Trigonal In3N2 from first principles

This crystal was derived from Y3N2 (R-3m) by replacing Y by In.

Method
Structure relaxed by r2SCAN+D3(BJ) in our DFT code. Relaxed separately: the hybrid HSE06+D3(BJ) (our DFT code) and rVV10 (our DFT code).

Computing times, on virtual CPUs of a shared AMD EPYC server
Method | k-points | One run
r2SCAN+D3(BJ) (our DFT code) | 11×11×11 | 53 s on 1 CPU
rVV10 (our DFT code) | 11×11×11 | 29 s on 1 CPU
LAK (VASP) | 11×11×11 | not given
HSE06+D3(BJ) (our DFT code) | 9×9×9 | 29 s on 6 CPUs
One run is the wall time to compute the 5-atom cell from scratch, at fixed geometry with those k-points, plus any analysis of its bands, orbitals and charges, which differs between methods.

HSE06+D3(BJ) (our DFT code): In tests on layered crystals, this functional made a layer's own lattice about 1% too small, and put the layers about 3% too close. HSE06+D3(BJ) tends to make a metal's bands too wide and its moments too large, so a GGA is often nearer to measurement. The density of states is a broadened average over interpolated bands, and can be 20% or more from the value at the Fermi level itself.

Properties
Formation energy (eV/atom): r2SCAN+D3(BJ) gives 0.098, HSE06+D3(BJ) gives 0.210, rVV10 gives 0.268
Volume per atom (Å³): r2SCAN+D3(BJ) gives 15.08, HSE06+D3(BJ) gives 14.58, rVV10 gives 16.30
Bulk modulus (GPa): HSE06+D3(BJ) gives 133, rVV10 gives 89
Density of states at E_F (states/eV per atom): r2SCAN+D3(BJ) gives 0.12, HSE06+D3(BJ) gives 0.10, rVV10 gives 0.17
Shear modulus (GPa): HSE06+D3(BJ) gives 70, rVV10 gives 45
Highest phonon at Γ (cm⁻¹): r2SCAN+D3(BJ) gives 473, HSE06+D3(BJ) gives 501, rVV10 gives 397

It has no band gap in r2SCAN+D3(BJ), and the states at the Fermi level are mainly In s, In p and N p. It has none in HSE06+D3(BJ) either.

Stability
At 0 K, r2SCAN+D3(BJ) finds no imaginary vibration at the zone centre. In r2SCAN+D3(BJ) it is unstable against its elements.

Structure
The crystal is trigonal (R-3m). Its primitive cell in extended XYZ format, in Å:
5
Lattice="1.6795 2.909 0 -1.6795 2.909 0 0 -1.9393 7.7155" pbc="T T T"
N 0 1.939 1.333
N 0 1.939 6.383
In 0 0 0
In 0 0 5.047
In 0 3.879 2.669